Cubic SrCaZr2O6 from first principles

This crystal was built from SrCaTi2O6 (Fm-3m; itself made from SrTiO3 by substitution) by replacing Ti by Zr.

How was it computed?
The geometry is from PBEsol (Quantum ESPRESSO, 80 Ry cutoff) under symmetry constraints. Single-point runs followed with the hybrid HSE03 (VASP). Values from the machine-learned potential MACE-MPA-0 and SCAN (VASP) follow a separate relaxation.

Computing times, on virtual CPUs of a shared server
Method | k-points | One run
PBEsol (Quantum ESPRESSO) | 6×6×6 | 3.6 min on 2 CPUs
SCAN (VASP) | 6×6×6 | not given
HSE03 (VASP) | 3×3×3 | not given
MACE-MPA-0 | n/a | under 1 s on 1 CPU
One run is the wall time to compute the 10-atom cell from scratch, at fixed geometry with those k-points, plus any analysis of its bands, orbitals and charges, which differs between methods.

A machine-learned potential finds that this structure, once disturbed, distorts and gains at least 107 meV per atom.

What does the calculation predict?
Property | PBEsol | HSE03 | MACE-MPA-0 | SCAN
Band gap (eV) | 3.31 | 4.64 | n/a | 3.88
Formation energy (eV/atom) | −3.259 | n/a | −3.287 | −3.561
Volume per atom (Å³) | 13.90 | n/a | 14.59 | 14.06
Bulk modulus (GPa) | n/a | n/a | 159 | n/a
Harmonic-mean electron mass (m_e) | 0.495 | n/a | n/a | 0.519

In PBEsol the gap is direct; the valence edge is mainly O p; the conduction edge is mainly Zr d.

What is known of its stability?
At 0 K, MACE-MPA-0 finds it unstable, with imaginary vibration at the zone centre (down to 210i cm⁻¹).

Where are the atoms?
The crystal is cubic (Fm-3m). Its primitive cell in POSCAR format:
SrCaZr2O6
1.0
0 4.1115 4.1115
4.1115 0 4.1115
4.1115 4.1115 0
O Ca Zr Sr
6 1 2 1
Direct
0 0.5 0
0 0 0.5
0.5 0 0
0.5 0 0.5
0.5 0.5 0
0 0.5 0.5
0 0 0
0.25 0.25 0.25
0.75 0.75 0.75
0.5 0.5 0.5

Zr has 6 O at 2.06 Å.